Relaxed structures: ScZnVO4

One point defect at a time was put into ScZnVO4: Sc-on-V antisite; Sc-on-Zn antisite. The perfect cell has 28 atoms. Its lattice was held, and the atoms relaxed.

A neutral Sc-on-V antisite in ScZnVO4 (Imma), 28-atom cell, spin-polarized, relaxed in r2SCAN:
{"group": "P2/m", "cell": {"a": 5.876, "b": 6.151, "c": 8.625, "beta": 90.0}, "sites": [["O", "2m", 0.0086, 0, 0.2639], ["O", "2m", 0.4855, 0, 0.2675], ["O", "2n", 0.0046, 0.5, 0.2321], ["O", "2n", 0.4786, 0.5, 0.2424], ["O", "4o", 0.2437, 0.265, 0.0097], ["O", "4o", 0.247, 0.2273, 0.4956], ["Sc", "1e", 0.5, 0.5, 0], ["Sc", "4o", 0.2422, 0.2481, 0.2524], ["V", "1b", 0, 0.5, 0], ["V", "1c", 0, 0, 0.5], ["V", "1g", 0.5, 0, 0.5], ["Zn", "2m", 0.2508, 0, 0.8772], ["Zn", "2n", 0.2553, 0.5, 0.6234]]}

A neutral Sc-on-V antisite in ScZnVO4 (Imma), 28-atom cell, spin-polarized, relaxed in PBEsol:
{"group": "P2/m", "cell": {"a": 5.844, "b": 6.14, "c": 8.558, "beta": 90.0}, "sites": [["O", "2m", 0.0066, 0, 0.2675], ["O", "2m", 0.4838, 0, 0.2647], ["O", "2n", 0.0044, 0.5, 0.2332], ["O", "2n", 0.4772, 0.5, 0.2428], ["O", "4o", 0.2411, 0.2662, 0.0083], ["O", "4o", 0.2491, 0.2262, 0.4973], ["Sc", "1e", 0.5, 0.5, 0], ["Sc", "4o", 0.2422, 0.2483, 0.2528], ["V", "1b", 0, 0.5, 0], ["V", "1c", 0, 0, 0.5], ["V", "1g", 0.5, 0, 0.5], ["Zn", "2m", 0.2512, 0, 0.8773], ["Zn", "2n", 0.2555, 0.5, 0.6233]]}

A neutral Sc-on-Zn antisite in ScZnVO4 (Imma), 28-atom cell, spin-polarized, relaxed in r2SCAN:
28
Lattice="-5.8761 0 0 0 -6.151 0 0 0 8.6252" pbc="T T T"
Sc 0 -3.063 0.038
Sc 0 -0.012 0.038
O -4.49 -4.613 0.091
O -1.386 -4.613 0.091
Zn -2.938 -1.538 1.083
O 0 -6.001 2.118
V -4.359 -4.613 2.127
V -1.517 -4.613 2.127
O 0 -3.226 2.118
O -2.938 -6.045 2.203
O -2.938 -3.181 2.203
Zn 0 -1.538 3.189
O -4.332 -4.613 4.207
O -1.544 -4.613 4.207
Sc -2.938 -3.045 4.285
Sc -2.938 -0.03 4.285
O -4.332 -1.538 4.411
O -1.544 -1.538 4.411
Sc 0 -4.613 5.429
O -2.938 -2.993 6.399
O -2.938 -0.083 6.399
O 0 -2.925 6.527
V -4.34 -1.538 6.492
V -1.536 -1.538 6.492
O 0 -0.15 6.527
Zn -2.938 -4.613 7.568
O -4.479 -1.538 8.531
O -1.397 -1.538 8.531

A neutral Sc-on-Zn antisite in ScZnVO4 (Imma), 28-atom cell, spin-polarized, relaxed in PBEsol:
28
Lattice="-5.8442 0 0 0 -6.1395 0 0 0 8.5579" pbc="T T T"
Sc 0 -3.059 0.039
Sc 0 -0.011 0.039
O -4.465 -4.605 0.096
O -1.379 -4.605 0.096
Zn -2.922 -1.535 1.072
O 0 -5.983 2.115
V -4.337 -4.605 2.114
V -1.507 -4.605 2.114
O 0 -3.226 2.115
O -2.922 -6.029 2.172
O -2.922 -3.18 2.172
Zn 0 -1.535 3.167
O -4.313 -4.605 4.17
O -1.531 -4.605 4.17
Sc -2.922 -3.041 4.251
Sc -2.922 -0.029 4.251
O -4.309 -1.535 4.381
O -1.535 -1.535 4.381
Sc 0 -4.605 5.389
O -2.922 -2.978 6.364
V -4.318 -1.535 6.437
V -1.526 -1.535 6.437
O -2.922 -0.092 6.364
O 0 -2.907 6.464
O 0 -0.163 6.464
Zn -2.922 -4.605 7.51
O -4.454 -1.535 8.454
O -1.39 -1.535 8.454
